Relaxed structures from a DFT study of interstitial Si in As2Se3 (C2/m)

They can include metastable forms and reference structures, such as a clean host or a free molecule. Learned potentials proposed many of the starting structures, and made any amorphous part.

A periodic cell (As20Se30Si, charge +2), relaxed in r2SCAN+rVV10:
51
Lattice="-0.8078 0 9.4708 6.8407 -9.333 0.0162 6.8407 9.333 0.0162" pbc="T T T"
Se 11.85 -0.027 0.218
Se 5.063 -5.564 0.301
Se 5.08 -1.831 0.295
Se 5.056 1.864 0.285
Se 5.005 5.552 0.311
As 2.7 -1.883 1.338
As 9.491 -3.724 1.389
As 9.51 0.001 1.35
As 2.636 1.875 1.381
As 9.532 3.73 1.376
Se 7.045 7.336 2.533
Se 7.046 -7.373 2.561
Se 7.19 0.021 2.711
Se 7.154 3.706 2.688
Se 7.133 -3.69 2.761
Se 3.847 0.008 3.118
Se 3.464 -3.735 3.175
Se 10.351 -1.877 3.191
Se 10.363 1.877 3.222
Se 3.456 3.741 3.156
As 0.084 -0.017 3.941
As 8.127 -1.847 4.138
As 8.119 1.867 4.109
As 8.073 5.573 4.073
As 8.111 -5.525 4.152
Si 2.337 -0.006 4.742
As 4.759 -5.629 5.363
As 5.042 -1.887 5.399
As 11.355 -0.01 5.419
As 5.029 1.899 5.403
As 4.738 5.609 5.352
Se 2.626 -1.86 6.086
Se 2.602 1.857 6.08
Se 9.325 -3.758 6.185
Se 9.381 3.762 6.268
Se 9.162 0.013 6.479
Se 5.704 -7.524 6.672
Se 5.671 7.481 6.684
Se 5.814 -3.739 6.771
Se 5.843 0.013 6.784
Se 5.777 3.762 6.775
As 10.067 -1.819 8.179
As 10.099 1.836 8.165
As 3.421 -3.821 8.289
As 3.384 0.004 8.302
As 3.368 3.783 8.324
Se 1.026 -0.016 9.199
Se 7.828 1.881 9.241
Se 7.837 -5.627 9.275
Se 7.791 -1.848 9.26
Se 7.888 5.605 9.255

A periodic cell (As20Se30Si, charge +4), relaxed in r2SCAN+rVV10:
51
Lattice="-0.8078 0 9.4708 6.8407 -9.333 0.0162 6.8407 9.333 0.0162" pbc="T T T"
Se 5.018 -5.619 0.243
Se 4.944 -1.865 0.235
Se 5.016 1.887 0.241
Se 11.864 0.007 0.333
Se 5.023 5.593 0.318
As 2.658 1.823 1.228
As 9.501 3.778 1.247
As 9.557 -3.821 1.402
As 2.568 -1.864 1.391
As 9.558 0.09 1.402
Si 6.86 -1.866 1.454
Se 7.087 7.467 2.632
Se 7.161 -7.513 2.81
Se 7.163 3.778 2.809
Se 7.03 -3.649 2.862
Se 7.031 -0.085 2.862
Se 3.474 -3.701 3.171
Se 10.393 -1.867 3.226
Se 3.475 -0.03 3.171
Se 10.383 1.887 3.189
Se 3.54 3.71 3.171
As 1.24 -0.074 4.067
As 8.078 5.675 4.082
As 8.297 -5.888 4.293
As 8.299 2.155 4.295
As 8.288 -1.868 4.354
As 4.83 -5.58 5.345
As 4.706 -1.867 5.294
As 4.828 1.847 5.344
As 4.771 5.546 5.339
As 11.61 0.056 5.356
Se 9.405 -3.74 6.247
Se 9.404 0.008 6.249
Se 2.504 1.861 6.19
Se 9.346 3.741 6.205
Se 2.53 -1.868 6.346
Se 5.758 -7.418 6.722
Se 5.732 -3.741 6.694
Se 5.731 0.008 6.692
Se 5.758 3.685 6.72
Se 5.652 7.465 6.864
As 3.312 -3.834 8.049
As 3.31 0.1 8.044
As 10.372 -1.868 8.144
As 10.205 1.859 8.222
As 3.365 3.739 8.205
Se 1.009 0.005 9.144
Se 7.853 -5.598 9.226
Se 7.853 1.863 9.229
Se 7.852 5.592 9.164
Se 7.647 -1.869 9.285

A periodic cell (As20Se30Si), relaxed in r2SCAN+rVV10:
51
Lattice="-0.8078 0 9.4708 6.8407 -9.333 0.0162 6.8407 9.333 0.0162" pbc="T T T"
Se 5.018 -5.582 0.231
Se 5.066 -1.948 0.305
Se 11.863 0.059 0.289
Se 5.079 1.801 0.378
Se 5.172 5.6 0.436
As 2.804 -1.927 1.271
As 9.559 -0.004 1.326
As 2.672 1.896 1.273
As 9.492 3.629 1.318
As 9.672 -3.7 1.358
Se 6.866 -7.264 2.298
Se 7.077 -3.476 2.469
Se 7.118 -0.021 2.777
Se 7.105 3.605 2.754
Se 7.165 7.327 2.858
Se 3.64 -0.079 3.1
Se 3.53 -3.812 3.232
Se 10.336 1.827 3.242
Se 10.364 -1.883 3.304
Se 3.252 3.671 3.309
As 7.76 -5.563 3.834
As 8.05 -1.906 4.058
Si 1.719 -0.666 4.118
As 8.083 1.799 4.137
As 8.142 5.385 4.147
As 7.229 -8.122 4.552
As 4.811 -1.84 5.276
As 11.737 0.079 5.347
As 4.706 -5.595 5.407
As 4.885 1.875 5.447
As 4.868 5.636 5.363
Se 2.408 -1.759 6.058
Se 9.329 3.695 6.268
Se 9.517 -3.785 6.376
Se 9.345 -0.099 6.466
Se 2.708 1.927 6.487
Se 5.872 7.511 6.647
Se 5.7 -3.664 6.689
Se 5.809 -0.087 6.704
Se 5.919 3.76 6.725
Se 5.561 -7.466 6.976
As 10.213 -1.85 8.092
As 10.078 1.736 8.1
As 3.396 0.129 8.195
As 3.346 -3.814 8.271
As 3.542 3.816 8.275
Se 7.992 -5.553 9.172
Se 7.959 -1.913 9.199
Se 1.056 0.003 9.158
Se 7.851 5.518 9.24
Se 7.701 1.783 9.361

A periodic cell (As20Se30Si, charge +1, atomic moments summing to 0.6 μB), relaxed in r2SCAN+rVV10:
51
Lattice="-0.8078 0 9.4708 6.8407 -9.333 0.0162 6.8407 9.333 0.0162" pbc="T T T"
Se 5.094 -5.499 0.287
Se 4.991 -1.818 0.335
Se 11.957 0.001 0.302
Se 4.988 1.821 0.341
Se 5.09 5.505 0.289
As 9.655 0.001 1.31
As 9.591 -3.685 1.364
As 2.601 -1.939 1.405
As 2.601 1.943 1.406
As 9.594 3.687 1.365
Se 7.013 -7.023 2.601
Se 7.02 7.027 2.608
Se 7.167 -3.562 2.694
Se 7.198 0.003 2.697
Se 7.173 3.567 2.699
Se 3.488 -3.778 3.195
Se 3.727 0.001 3.16
Se 3.48 3.78 3.191
Se 10.4 -1.855 3.254
Se 10.405 1.852 3.259
As -0.016 0 3.606
As 8.064 -5.416 4.094
As 8.125 -1.788 4.107
As 8.131 1.789 4.11
As 8.076 5.416 4.101
Si 2.107 0.002 4.707
As 4.874 -1.863 5.347
As 4.873 1.865 5.345
As 4.789 -5.604 5.383
As 11.563 -0.005 5.369
As 4.793 5.6 5.387
Se 2.45 -1.854 6.061
Se 2.449 1.859 6.059
Se 9.422 -3.702 6.341
Se 9.421 3.7 6.337
Se 9.265 0 6.534
Se 5.789 -7.49 6.675
Se 5.722 0.003 6.728
Se 5.788 7.484 6.684
Se 5.745 -3.668 6.754
Se 5.745 3.668 6.755
As 10.193 -1.802 8.129
As 10.197 1.799 8.128
As 3.38 -3.797 8.284
As 3.376 3.796 8.29
As 3.288 0.001 8.365
Se 7.913 -1.847 9.22
Se 7.916 1.849 9.22
Se 7.867 -5.556 9.271
Se 0.944 -0.003 9.294
Se 7.87 5.553 9.277

A periodic cell (As20Se30Si, charge +3, atomic moments summing to 0.6 μB), relaxed in r2SCAN+rVV10:
51
Lattice="-0.8078 0 9.4708 6.8407 -9.333 0.0162 6.8407 9.333 0.0162" pbc="T T T"
Se 4.98 -1.865 0.185
Se 5.029 1.874 0.25
Se 5.029 -5.606 0.252
Se 11.869 -0.001 0.344
Se 5.028 5.601 0.329
As 2.676 1.811 1.241
As 2.606 -1.865 1.345
As 9.518 3.79 1.258
As 9.577 -3.828 1.415
As 9.576 0.097 1.415
Si 6.845 -1.867 1.472
Se 7.103 7.468 2.613
Se 7.136 -7.507 2.726
Se 7.135 3.774 2.724
Se 7.047 -3.663 2.896
Se 7.046 -0.072 2.893
Se 3.452 -3.714 3.177
Se 10.39 -1.866 3.23
Se 3.454 -0.02 3.176
Se 10.364 1.906 3.211
Se 3.524 3.692 3.195
As 1.209 -0.046 4.036
As 8.047 5.646 4.051
As 8.212 -5.854 4.212
As 8.211 2.121 4.209
As 8.298 -1.868 4.377
As 4.737 -1.867 5.329
As 4.769 5.527 5.347
As 4.829 -5.583 5.375
As 11.611 0.074 5.366
As 4.829 1.85 5.374
Se 2.524 1.87 6.244
Se 9.403 -3.755 6.255
Se 2.537 -1.867 6.295
Se 9.404 0.023 6.258
Se 9.365 3.73 6.261
Se 5.774 -7.44 6.728
Se 5.746 -3.73 6.721
Se 5.746 -0.004 6.72
Se 5.775 3.709 6.725
Se 5.649 7.466 6.863
As 3.298 -3.847 8.02
As 3.297 0.112 8.017
As 10.367 -1.867 8.141
As 10.209 1.882 8.234
As 3.369 3.717 8.218
Se 0.999 0.012 9.146
Se 7.868 -5.602 9.216
Se 7.867 1.868 9.217
Se 7.84 5.586 9.163
Se 7.678 -1.869 9.341

A periodic cell (As20Se30Si, charge +1, atomic moments summing to 0.6 μB), relaxed in r2SCAN+rVV10:
51
Lattice="-0.8078 0 9.4708 6.8407 -9.333 0.0162 6.8407 9.333 0.0162" pbc="T T T"
Se 5.014 -5.605 0.234
Se 5.062 -1.96 0.306
Se 11.877 0.056 0.312
Se 5.076 1.801 0.372
Se 5.144 5.626 0.399
As 9.63 -3.686 1.337
As 2.79 -1.948 1.266
As 9.553 -0.002 1.318
As 2.69 1.892 1.287
As 9.468 3.631 1.337
Se 6.913 -7.282 2.367
Se 7.053 -3.488 2.448
Se 7.111 -0.015 2.727
Se 7.103 3.622 2.723
Se 7.156 7.34 2.878
Se 3.638 -0.064 3.119
Se 3.517 -3.823 3.215
Se 10.312 1.824 3.215
Se 10.334 -1.869 3.289
Se 3.267 3.722 3.279
As 7.78 -5.475 3.819
As 8.031 -1.884 4.036
Si 1.727 -0.682 4.14
As 8.072 1.795 4.111
As 8.131 5.382 4.145
As 7.364 -8.057 4.633
As 4.831 -1.849 5.281
As 4.72 -5.602 5.419
As 4.848 1.87 5.402
As 4.866 5.604 5.378
As 11.662 0.027 5.455
Se 2.436 -1.776 6.072
Se 9.345 3.685 6.282
Se 9.513 -3.778 6.389
Se 9.388 -0.088 6.384
Se 2.669 1.919 6.47
Se 5.703 -3.678 6.704
Se 5.829 -0.047 6.661
Se 5.894 3.722 6.708
Se 5.87 7.474 6.692
Se 5.587 -7.469 6.999
As 10.235 -1.894 8.156
As 3.406 0.096 8.214
As 10.118 1.776 8.159
As 3.505 3.805 8.24
As 3.339 -3.831 8.254
Se 7.979 -5.565 9.175
Se 7.946 -1.897 9.157
Se 1.077 0.003 9.166
Se 7.842 5.536 9.234
Se 7.719 1.792 9.31

A periodic cell (As40Se60Si), relaxed in r2SCAN+rVV10:
101
Lattice="-13.6814 0 -0.0324 -6.0329 9.333 -9.487 -6.0329 -9.333 -9.487" pbc="T T T"
Se -13.86 0.043 -18.681
As -16.203 0.012 -17.675
Se -12.054 2.083 -16.64
Se -18.632 -0.02 -16.298
Se -11.718 -2.012 -16.125
Se -22.076 -0.07 -15.949
Se -15.401 -1.838 -15.798
Se -15.445 1.868 -15.836
As -11.066 3.766 -15.124
As -17.648 -1.86 -14.896
Si -10.313 -0.65 -14.891
As -17.667 1.848 -14.898
As -10.753 -3.945 -14.823
As -11.643 1.194 -14.399
As -20.909 -1.855 -13.745
As -14.081 -3.719 -13.628
As -13.957 0.068 -13.636
As -20.939 1.869 -13.574
As -14.137 3.708 -13.552
Se -9.612 -1.754 -12.947
Se -16.39 3.708 -12.751
Se -9.517 -5.631 -12.701
Se -16.315 -3.736 -12.707
Se -16.456 -0.058 -12.576
Se -9.47 5.543 -12.571
Se -9.427 1.931 -12.449
Se -20.022 -3.683 -12.297
Se -13.056 -1.822 -12.299
Se -19.946 -0.044 -12.303
Se -19.884 3.727 -12.257
Se -13.075 -5.578 -12.249
Se -13.134 5.587 -12.248
Se -13.338 1.858 -11.957
As -15.63 -1.815 -10.912
As -15.712 1.757 -10.895
As -8.733 -7.519 -10.84
As -15.498 -5.543 -10.762
As -15.541 5.519 -10.824
As -8.684 7.433 -10.777
As -8.756 -3.745 -10.687
As -8.701 0.101 -10.702
As -8.659 3.761 -10.735
Se -17.874 -5.602 -9.869
Se -17.906 -1.903 -9.858
Se -17.896 5.541 -9.859
Se -11.083 -7.49 -9.818
Se -11.121 -3.744 -9.765
Se -11.06 0.019 -9.789
Se -11.005 3.759 -9.802
Se -11.019 7.446 -9.811
Se -18.098 1.819 -9.706
Se -14.65 7.398 -9.296
Se -14.697 -7.485 -9.221
Se -7.883 -5.513 -9.241
Se -14.671 -3.753 -9.169
Se -14.77 0.041 -9.238
Se -14.717 3.7 -9.238
Se -7.879 -1.909 -9.108
Se -7.843 1.794 -9.08
Se -7.788 5.66 -9.077
As -17.057 -7.465 -8.279
As -16.949 7.381 -8.31
As -10.278 -5.612 -8.178
As -17.021 -3.698 -8.208
As -17.103 0.019 -8.224
As -17.056 3.646 -8.244
As -10.127 5.627 -8.158
As -10.212 -1.857 -8.141
As -10.224 1.882 -8.133
Se -5.846 -3.514 -6.992
Se -12.635 -5.623 -6.78
Se -12.621 5.603 -6.774
Se -12.654 -1.855 -6.696
Se -5.853 -0.006 -6.702
Se -12.632 1.878 -6.748
Se -5.808 3.629 -6.72
Se -16.261 1.803 -6.365
Se -16.401 -5.661 -6.328
Se -9.419 -3.755 -6.313
Se -16.265 -1.905 -6.314
Se -9.414 -0.006 -6.313
Se -9.409 3.717 -6.309
Se -16.19 5.498 -6.349
As -11.629 -3.732 -5.352
As -4.868 -1.897 -5.441
As -11.657 3.75 -5.39
As -11.627 -0.002 -5.329
As -4.805 1.809 -5.346
As -8.094 -1.869 -4.164
As -14.948 3.74 -4.169
As -14.918 -3.756 -4.134
As -14.898 -0.02 -4.124
As -8.061 1.875 -4.123
Se -10.327 -1.873 -3.26
Se -10.289 1.865 -3.203
Se -3.447 -0.044 -3.143
Se -13.888 -1.907 -2.789
Se -7.071 -0.014 -2.78
Se -13.929 1.859 -2.755
As -9.538 0.011 -1.4
Se -11.858 -0.065 -0.396

A periodic cell (As40Se60Si, charge +2), relaxed in r2SCAN+rVV10:
101
Lattice="-13.6814 0 -0.0324 -6.0329 9.333 -9.487 -6.0329 -9.333 -9.487" pbc="T T T"
Se -13.841 -0.011 -18.683
As -16.206 -0.007 -17.661
Se -11.857 -2.008 -16.424
Se -11.864 1.992 -16.425
Se -18.585 -0.008 -16.297
Se -15.406 -1.888 -15.801
Se -21.871 -0.003 -15.843
Se -15.415 1.877 -15.796
As -11.982 -0.01 -15.008
As -10.806 -3.768 -14.888
As -17.646 -1.866 -14.865
As -17.66 1.85 -14.874
As -10.817 3.756 -14.893
Si -9.752 -0.003 -14.227
As -14.142 -3.734 -13.628
As -20.748 -1.889 -13.616
As -14.407 -0.006 -13.596
As -20.746 1.877 -13.612
As -14.142 3.717 -13.627
Se -9.48 -1.845 -12.862
Se -9.48 1.838 -12.863
Se -16.386 -3.747 -12.719
Se -16.379 3.731 -12.704
Se -9.515 -5.596 -12.637
Se -9.519 5.58 -12.637
Se -16.593 -0.004 -12.542
Se -13.186 -1.834 -12.308
Se -13.18 1.817 -12.309
Se -13.13 -5.594 -12.23
Se -19.943 -3.748 -12.196
Se -19.909 -0.005 -12.206
Se -19.942 3.734 -12.187
Se -13.124 5.579 -12.232
As -8.729 -7.511 -10.801
As -15.537 -5.603 -10.825
As -15.651 -1.856 -10.797
As -15.65 1.847 -10.801
As -15.522 5.583 -10.824
As -8.732 7.481 -10.806
As -8.739 -3.819 -10.664
As -8.737 3.793 -10.65
As -8.711 -0.006 -10.571
Se -11.062 -7.497 -9.797
Se -17.892 -5.649 -9.779
Se -11.106 -3.766 -9.769
Se -17.949 -1.884 -9.773
Se -11.091 -0.005 -9.781
Se -17.942 1.882 -9.775
Se -11.107 3.749 -9.763
Se -17.881 5.629 -9.775
Se -11.063 7.479 -9.793
Se -14.634 -7.455 -9.255
Se -14.626 7.451 -9.254
Se -7.864 -5.538 -9.163
Se -14.699 -3.73 -9.204
Se -14.73 -0.013 -9.207
Se -14.688 3.716 -9.197
Se -7.865 5.522 -9.158
Se -7.887 -1.846 -9.079
Se -7.885 1.834 -9.074
As -16.968 -7.459 -8.228
As -17.01 -3.746 -8.175
As -17.057 -0.006 -8.175
As -17 3.74 -8.172
As -16.965 7.452 -8.228
As -10.262 -5.613 -8.146
As -10.283 -1.877 -8.107
As -10.288 1.865 -8.094
As -10.266 5.599 -8.142
Se -12.633 -5.611 -6.77
Se -12.626 5.599 -6.752
Se -5.799 -3.711 -6.741
Se -12.671 -1.873 -6.734
Se -5.81 -0.002 -6.719
Se -12.666 1.856 -6.727
Se -5.786 3.701 -6.743
Se -16.227 -5.578 -6.345
Se -9.446 -3.724 -6.322
Se -16.252 -1.867 -6.309
Se -9.463 -0.009 -6.302
Se -16.242 1.847 -6.297
Se -9.437 3.71 -6.319
Se -16.212 5.566 -6.34
As -4.813 -1.871 -5.356
As -4.805 1.861 -5.353
As -11.662 -3.743 -5.348
As -11.684 -0.009 -5.331
As -11.645 3.729 -5.33
As -14.933 -3.745 -4.118
As -8.07 -1.88 -4.126
As -14.903 -0.011 -4.127
As -8.072 1.865 -4.128
As -14.934 3.725 -4.129
Se -10.311 -1.874 -3.202
Se -10.314 1.855 -3.209
Se -3.462 -0.01 -3.115
Se -13.913 -1.887 -2.762
Se -7.061 -0.008 -2.777
Se -13.914 1.863 -2.768
As -9.497 -0.015 -1.359
Se -11.825 -0.014 -0.33

A periodic cell (As40Se60Si, charge +4), relaxed in r2SCAN+rVV10:
101
Lattice="-13.6814 0 -0.0324 -6.0329 9.333 -9.487 -6.0329 -9.333 -9.487" pbc="T T T"
Se -13.884 0.007 -18.682
As -16.28 -0.024 -17.639
Se -11.853 -1.862 -16.336
Se -18.64 -0.009 -16.246
Se -11.787 1.803 -16.106
Se -22.256 -0.042 -15.877
Se -15.431 -1.872 -15.81
Se -15.402 1.853 -15.768
As -10.826 -3.615 -14.903
As -10.822 -0.111 -14.901
As -17.663 -1.87 -14.846
As -17.637 1.824 -14.81
As -10.579 3.409 -14.629
As -14.196 -3.821 -13.709
As -14.216 0.103 -13.733
As -20.898 1.869 -13.675
As -14.113 3.777 -13.667
As -21.042 -1.867 -13.643
Se -9.561 -5.58 -12.815
Se -9.561 1.851 -12.813
Se -16.378 -3.758 -12.728
Se -16.388 0.021 -12.731
Se -16.374 3.761 -12.744
Se -9.531 5.618 -12.727
Se -9.554 -1.868 -12.574
Se -13.142 -5.644 -12.296
Se -20.012 -3.759 -12.274
Se -20.011 0.024 -12.273
Se -13.153 1.914 -12.309
Se -19.979 3.718 -12.278
Se -13.107 5.621 -12.267
Se -13.233 -1.87 -12.174
As -15.593 -5.651 -10.877
As -15.319 -1.869 -10.854
As -15.595 1.914 -10.876
As -15.559 5.638 -10.863
As -8.805 -3.823 -10.805
As -8.819 0.076 -10.815
As -8.734 7.469 -10.795
As -8.719 -7.514 -10.7
As -8.718 3.78 -10.7
Se -17.905 5.609 -9.897
Se -11.097 -7.485 -9.777
Se -17.901 -5.608 -9.825
Se -11.122 -3.79 -9.793
Se -18.096 -1.87 -9.778
Se -11.128 0.049 -9.801
Se -17.907 1.876 -9.824
Se -11.098 3.756 -9.788
Se -11.082 7.472 -9.79
Se -14.703 -7.468 -9.226
Se -7.879 -5.634 -9.179
Se -14.675 -3.748 -9.225
Se -8.018 -1.867 -9.204
Se -14.675 0.03 -9.232
Se -7.886 1.901 -9.18
Se -14.713 3.737 -9.232
Se -7.855 5.593 -9.191
Se -14.689 7.465 -9.229
As -17.029 -7.542 -8.273
As -17.039 3.819 -8.28
As -10.279 -5.619 -8.177
As -16.98 -3.85 -8.168
As -16.985 0.126 -8.163
As -10.278 1.895 -8.18
As -10.25 5.619 -8.154
As -17.018 7.471 -8.248
Si -5.981 -1.867 -8.105
As -10.475 -1.86 -7.996
Se -12.615 5.606 -6.761
Se -12.621 -5.638 -6.728
Se -5.872 -3.651 -6.701
Se -12.687 -1.861 -6.745
Se -5.868 -0.079 -6.707
Se -12.639 1.905 -6.742
Se -5.764 3.804 -6.62
Se -16.166 -5.658 -6.375
Se -16.176 1.929 -6.38
Se -16.226 5.642 -6.388
Se -9.464 -3.704 -6.337
Se -16.171 -1.864 -6.311
Se -9.474 -0.017 -6.34
Se -9.384 3.742 -6.296
As -11.654 -3.802 -5.31
As -11.677 0.068 -5.331
As -11.616 3.77 -5.335
As -4.567 -1.869 -5.103
As -4.556 2.202 -5.146
As -14.91 -3.715 -4.172
As -8.068 -1.862 -4.153
As -14.912 -0.014 -4.17
As -8.072 1.829 -4.169
As -14.867 3.731 -4.188
Se -10.315 -1.859 -3.207
Se -3.497 -0.013 -3.235
Se -10.33 1.848 -3.241
Se -13.932 -1.865 -2.781
Se -7.069 -0.016 -2.775
Se -13.95 1.886 -2.787
As -9.519 -0.028 -1.37
Se -11.866 0.001 -0.407

A periodic cell (As40Se60Si), relaxed in r2SCAN+rVV10:
101
Lattice="-13.6814 0 -0.0324 -6.0329 9.333 -9.487 -6.0329 -9.333 -9.487" pbc="T T T"
Se -13.859 0.036 -18.675
As -16.205 0.008 -17.674
Se -12.036 2.075 -16.635
Se -18.631 -0.028 -16.286
Se -11.72 -2.026 -16.126
Se -22.075 -0.067 -15.944
Se -15.388 -1.836 -15.793
Se -15.443 1.863 -15.824
As -11.066 3.771 -15.112
As -17.638 -1.862 -14.876
Si -10.316 -0.664 -14.896
As -17.673 1.846 -14.883
As -10.757 -3.95 -14.82
As -11.639 1.166 -14.407
As -20.919 -1.849 -13.747
As -13.964 0.061 -13.652
As -14.086 -3.71 -13.644
As -20.936 1.868 -13.573
As -14.139 3.709 -13.569
Se -9.631 -1.748 -12.941
Se -16.396 3.712 -12.754
Se -9.521 -5.629 -12.705
Se -16.323 -3.728 -12.714
Se -16.473 -0.031 -12.582
Se -9.468 5.541 -12.578
Se -9.428 1.927 -12.458
Se -13.077 -5.576 -12.262
Se -20.02 -3.681 -12.313
Se -13.05 -1.827 -12.3
Se -19.953 -0.054 -12.294
Se -19.879 3.733 -12.263
Se -13.134 5.585 -12.258
Se -13.331 1.853 -11.976
As -15.645 -1.802 -10.92
As -15.706 1.764 -10.897
As -8.733 -7.521 -10.847
As -15.495 -5.542 -10.767
As -15.541 5.521 -10.818
As -8.68 7.432 -10.779
As -8.761 -3.746 -10.69
As -8.706 0.099 -10.702
As -8.658 3.76 -10.742
Se -17.873 -5.601 -9.859
Se -17.911 -1.903 -9.858
Se -17.9 5.54 -9.86
Se -11.082 -7.49 -9.818
Se -11.123 -3.741 -9.766
Se -11.061 0.021 -9.786
Se -10.995 3.762 -9.798
Se -11.014 7.45 -9.812
Se -18.086 1.821 -9.717
Se -14.656 7.4 -9.289
Se -14.692 -7.487 -9.233
Se -7.888 -5.518 -9.239
Se -14.672 -3.753 -9.163
Se -14.762 0.036 -9.242
Se -14.721 3.697 -9.229
Se -7.889 -1.916 -9.108
Se -7.843 1.794 -9.086
Se -7.787 5.66 -9.078
As -17.046 -7.467 -8.275
As -16.954 7.379 -8.31
As -10.281 -5.615 -8.177
As -17.01 -3.699 -8.207
As -17.095 0.017 -8.227
As -17.058 3.645 -8.241
As -10.122 5.632 -8.156
As -10.215 -1.86 -8.137
As -10.223 1.884 -8.133
Se -5.863 -3.512 -6.937
Se -12.641 -5.62 -6.769
Se -12.618 5.608 -6.767
Se -12.658 -1.856 -6.699
Se -5.843 -0.007 -6.701
Se -12.634 1.877 -6.742
Se -5.812 3.626 -6.713
Se -16.249 1.811 -6.366
Se -16.388 -5.653 -6.313
Se -9.415 -3.754 -6.309
Se -16.255 -1.9 -6.312
Se -9.413 -0.006 -6.309
Se -9.396 3.724 -6.304
Se -16.186 5.501 -6.344
As -4.853 -1.889 -5.419
As -11.651 3.75 -5.382
As -11.633 -3.731 -5.343
As -11.63 -0.008 -5.316
As -4.798 1.808 -5.342
As -8.101 -1.872 -4.173
As -14.951 3.739 -4.185
As -14.913 -3.75 -4.146
As -14.898 -0.02 -4.141
As -8.068 1.881 -4.137
Se -10.341 -1.875 -3.259
Se -10.302 1.865 -3.205
Se -3.448 -0.048 -3.15
Se -13.882 -1.906 -2.798
Se -7.078 -0.014 -2.792
Se -13.93 1.857 -2.768
As -9.541 0.012 -1.406
Se -11.861 -0.061 -0.392

A periodic cell (As40Se60Si, charge +1, atomic moments summing to 0.6 μB), relaxed in r2SCAN+rVV10:
101
Lattice="-13.6814 0 -0.0324 -6.0329 9.333 -9.487 -6.0329 -9.333 -9.487" pbc="T T T"
Se -13.799 0 -18.596
As -16.151 0.004 -17.618
Se -11.872 -2.306 -16.392
Se -11.874 2.316 -16.382
Se -18.578 0.001 -16.241
Se -15.377 -1.88 -15.752
Se -21.969 -0.001 -15.821
Se -15.378 1.878 -15.75
As -12.059 0.001 -15.349
As -10.821 -3.906 -14.875
As -10.823 3.914 -14.869
As -17.62 -1.849 -14.828
As -17.62 1.851 -14.826
Si -9.953 0.002 -14.283
As -20.875 -1.868 -13.684
As -20.874 1.866 -13.687
As -14.103 -3.752 -13.583
As -14.227 -0.003 -13.623
As -14.107 3.742 -13.592
Se -9.597 -1.832 -12.897
Se -9.595 1.839 -12.902
Se -16.35 -3.742 -12.674
Se -16.352 3.741 -12.68
Se -9.483 -5.647 -12.588
Se -9.477 5.65 -12.589
Se -16.525 0 -12.529
Se -13.135 -1.846 -12.262
Se -19.988 0 -12.288
Se -13.135 1.844 -12.266
Se -13.08 -5.604 -12.192
Se -19.989 -3.694 -12.221
Se -19.989 3.691 -12.219
Se -13.078 5.598 -12.196
As -8.673 -7.492 -10.755
As -15.517 -5.599 -10.769
As -15.603 -1.837 -10.84
As -15.608 1.83 -10.845
As -15.507 5.588 -10.77
As -8.673 7.483 -10.756
As -8.751 -3.802 -10.697
As -8.753 3.797 -10.688
As -8.738 0.002 -10.616
Se -11.014 -7.49 -9.769
Se -17.862 -5.601 -9.784
Se -17.912 -1.866 -9.8
Se -11.108 0.003 -9.75
Se -17.909 1.87 -9.803
Se -17.859 5.597 -9.783
Se -11.014 7.491 -9.769
Se -11.113 -3.77 -9.73
Se -11.116 3.769 -9.733
Se -14.671 -7.453 -9.172
Se -7.833 -5.457 -9.169
Se -14.665 -3.718 -9.168
Se -14.695 0.001 -9.207
Se -14.662 3.72 -9.167
Se -7.835 5.457 -9.164
Se -14.664 7.45 -9.178
Se -7.891 -1.815 -9.127
Se -7.889 1.821 -9.124
As -17.042 -7.391 -8.162
As -16.965 -3.676 -8.169
As -17.015 0.003 -8.21
As -16.964 3.687 -8.17
As -17.044 7.397 -8.164
As -10.231 -5.588 -8.126
As -10.267 -1.862 -8.091
As -10.268 1.866 -8.086
As -10.235 5.592 -8.131
Se -12.589 -5.612 -6.735
Se -5.784 -3.577 -6.728
Se -12.64 -1.864 -6.694
Se -5.803 0.004 -6.732
Se -12.639 1.866 -6.692
Se -5.783 3.58 -6.73
Se -12.592 5.616 -6.736
Se -16.206 -5.523 -6.321
Se -9.405 -3.708 -6.302
Se -16.211 -1.834 -6.305
Se -9.424 0.003 -6.295
Se -16.208 1.834 -6.295
Se -9.409 3.712 -6.296
Se -16.201 5.519 -6.315
As -4.791 -1.796 -5.361
As -4.788 1.803 -5.359
As -11.614 -3.73 -5.316
As -11.629 0 -5.297
As -11.618 3.737 -5.313
As -14.901 -3.727 -4.084
As -8.043 -1.857 -4.059
As -14.822 -0.002 -4.05
As -8.047 1.855 -4.06
As -14.908 3.722 -4.088
Se -10.295 -1.87 -3.177
Se -10.298 1.87 -3.173
Se -3.383 -0.002 -3.046
Se -13.848 -1.882 -2.707
Se -7.051 0 -2.68
Se -13.85 1.878 -2.709
As -9.536 -0.006 -1.251
Se -11.874 -0.008 -0.262
